Computed properties of HfNbS2Te2 (P2/m)

The starting structure is that of HfS2 (P-3m1), with half of the Hf replaced by Nb and half of the S replaced by Te in one ordered arrangement.

Structure relaxed by r2SCAN+D3(BJ) in our DFT code. Also run on that structure: the hybrid HSE06+D3(BJ) (our DFT code). Relaxed separately: rVV10 (our DFT code).

Computing times, on virtual CPUs of a shared AMD EPYC server
Method | k-points | One run
r2SCAN+D3(BJ) (our DFT code) | 6×11×6 | 82 s on 1 CPU
r2SCAN+D3(BJ) (GPAW) | 6×11×6 | not given
rVV10 (our DFT code) | 6×11×6 | 61 s on 1 CPU
r2SCAN-L (VASP) | 6×11×6 | not given
r2SCAN (VASP) | 6×11×6 | not given
HSE06+D3(BJ) (our DFT code) | 6×10×6 | 51 s on 8 CPUs
PBEsol+DMFT (w2dynamics) | 10×6×6 | not given
One run is the wall time to compute the 6-atom cell from scratch, at fixed geometry with those k-points, plus any analysis of its bands, orbitals and charges, which differs between methods. DMFT's k-points and times are for primitive cells, which can have fewer atoms, and one run covers its bands and all the iterations of its loop.

The formation energy's elemental references include the S8 molecule. HSE06+D3(BJ) tends to make a metal's bands too wide and its moments too large, so a GGA is often nearer to measurement. The density of states is a broadened average over interpolated bands, and can be 20% or more from the value at the Fermi level itself.

Property | Method and value
Formation energy (eV/atom) | r2SCAN+D3(BJ) gives −1.137, rVV10 gives −0.979
Volume per atom (Å³) | r2SCAN+D3(BJ) gives 24.58, rVV10 gives 25.25
Bulk modulus (GPa) | rVV10 gives 36
Density of states at E_F (states/eV per atom) | r2SCAN+D3(BJ) gives 0.52, HSE06+D3(BJ) gives 0.44, rVV10 gives 0.57
Shear modulus (GPa) | rVV10 gives 22
Highest phonon at Γ (cm⁻¹) | rVV10 gives 307

It has no band gap in r2SCAN+D3(BJ). It has none in HSE06+D3(BJ) either. Dynamical mean-field theory (PBEsol+DMFT in w2dynamics; U = 3 eV and J = 0.48 eV on Nb d; a static U of 3 eV on S p and 2 eV on Te p) describes the paramagnet at 600 K. Such results depend on U and J, and some true Mott insulators stay metals. The paramagnet is a Fermi liquid. It has a mass enhancement of 1.1 and no large unscreened d moment.

At 0 K, rVV10 finds no imaginary vibration at the zone centre.

The crystal is monoclinic (P2/m). Its primitive cell in JSON:
{"lattice_angstrom": [[6.5486, 0.0, 0.3212], [0.0, 3.5853, 0.0], [0.3343, 0.0, 6.2984]], "species": ["S", "S", "Nb", "Te", "Te", "Hf"], "fractional": [[0.2151, 0.5, 0.8044], [0.7849, 0.5, 0.1956], [0.0, 0.5, 0.5], [0.7065, 0.0, 0.6926], [0.2935, 0.0, 0.3074], [0.0, 0.0, 0.0]]}